Relaxed structures: MoAs2

Biaxial strain was applied to MoAs2 in the (001) plane. Positive strain is tensile. The atoms and the rest of the lattice relaxed, so that the only stress is the imposed one.

MoAs2 (C2/m), relaxed in r2SCAN (VASP):
{"group": "C2/m", "cell": {"a": 9.072, "b": 3.327, "c": 7.744, "beta": 119.36}, "sites": [["As", "4i", 0.097, 0, 0.8951], ["As", "4i", 0.1455, 0.5, 0.5314], ["Mo", "4i", 0.1542, 0.5, 0.2022]]}

MoAs2 (C2/m), +1.2% biaxial strain in the (001) plane, relaxed in r2SCAN (VASP):
{"group": "C2/m", "cell": {"a": 9.18, "b": 3.366, "c": 7.713, "beta": 119.69}, "sites": [["As", "4i", 0.0965, 0, 0.8955], ["As", "4i", 0.1457, 0.5, 0.5318], ["Mo", "4i", 0.1538, 0.5, 0.2016]]}

MoAs2 (C2/m), +1.2% biaxial strain in the (001) plane, relaxed in PBEsol (GPAW):
{"group": "C2/m", "cell": {"a": 9.154, "b": 3.319, "c": 7.652, "beta": 119.51}, "sites": [["As", "4i", 0.0975, 0, 0.8932], ["As", "4i", 0.1463, 0.5, 0.5327], ["Mo", "4i", 0.153, 0.5, 0.2004]]}

MoAs2 (C2/m), +2.4% biaxial strain in the (001) plane, relaxed in r2SCAN (VASP):
{"group": "C2/m", "cell": {"a": 9.289, "b": 3.406, "c": 7.681, "beta": 120.02}, "sites": [["As", "4i", 0.0961, 0, 0.896], ["As", "4i", 0.1461, 0.5, 0.5324], ["Mo", "4i", 0.1535, 0.5, 0.201]]}

MoAs2 (C2/m), +2.4% biaxial strain in the (001) plane, relaxed in PBEsol (GPAW):
{"group": "C2/m", "cell": {"a": 9.262, "b": 3.358, "c": 7.622, "beta": 119.88}, "sites": [["As", "4i", 0.097, 0, 0.8936], ["As", "4i", 0.1466, 0.5, 0.5332], ["Mo", "4i", 0.1528, 0.5, 0.1997]]}

MoAs2 (C2/m), +3.6% biaxial strain in the (001) plane, relaxed in r2SCAN (VASP):
{"group": "C2/m", "cell": {"a": 9.398, "b": 3.446, "c": 7.65, "beta": 120.36}, "sites": [["As", "4i", 0.0958, 0, 0.8966], ["As", "4i", 0.1466, 0.5, 0.5332], ["Mo", "4i", 0.1533, 0.5, 0.2002]]}

MoAs2 (C2/m), +3.6% biaxial strain in the (001) plane, relaxed in PBEsol (GPAW):
{"group": "C2/m", "cell": {"a": 9.37, "b": 3.398, "c": 7.594, "beta": 120.25}, "sites": [["As", "4i", 0.0966, 0, 0.8939], ["As", "4i", 0.147, 0.5, 0.5337], ["Mo", "4i", 0.1526, 0.5, 0.199]]}

MoAs2 (C2/m), +3.6% biaxial strain in the (001) plane, other dimensions held, relaxed in r2SCAN (VASP):
{"group": "C2/m", "cell": {"a": 9.399, "b": 3.446, "c": 7.811, "beta": 120.21}, "sites": [["As", "4i", 0.0953, 0, 0.898], ["As", "4i", 0.1474, 0.5, 0.5327], ["Mo", "4i", 0.1524, 0.5, 0.2013]]}

MoAs2 (C2/m), +3.6% biaxial strain in the (001) plane, other dimensions held, relaxed in PBEsol (GPAW):
{"group": "C2/m", "cell": {"a": 9.371, "b": 3.398, "c": 7.747, "beta": 120.01}, "sites": [["As", "4i", 0.0966, 0, 0.8959], ["As", "4i", 0.1479, 0.5, 0.5335], ["Mo", "4i", 0.1518, 0.5, 0.2]]}
